Relaxed structures: ZnS

In ZnS, every S atom was replaced by Se or Te. Each began in the structure of ZnS, and the atoms and the lattice relaxed within its symmetry.

ZnS (F-43m), relaxed in LDA (SIESTA):
{"group": "F-43m", "cell": {"a": 5.34}, "sites": [["S", "4c", 0.25, 0.25, 0.25], ["Zn", "4a", 0, 0, 0]]}

ZnSe (F-43m), held on the lattice of ZnS, relaxed in PBE (Quantum ESPRESSO):
{"group": "F-43m", "cell": {"a": 5.435}, "sites": [["Se", "4c", 0.25, 0.25, 0.25], ["Zn", "4a", 0, 0, 0]]}

ZnSe (F-43m), held on the lattice of ZnS, relaxed in LDA (SIESTA):
{"group": "F-43m", "cell": {"a": 5.34}, "sites": [["Se", "4c", 0.25, 0.25, 0.25], ["Zn", "4a", 0, 0, 0]]}
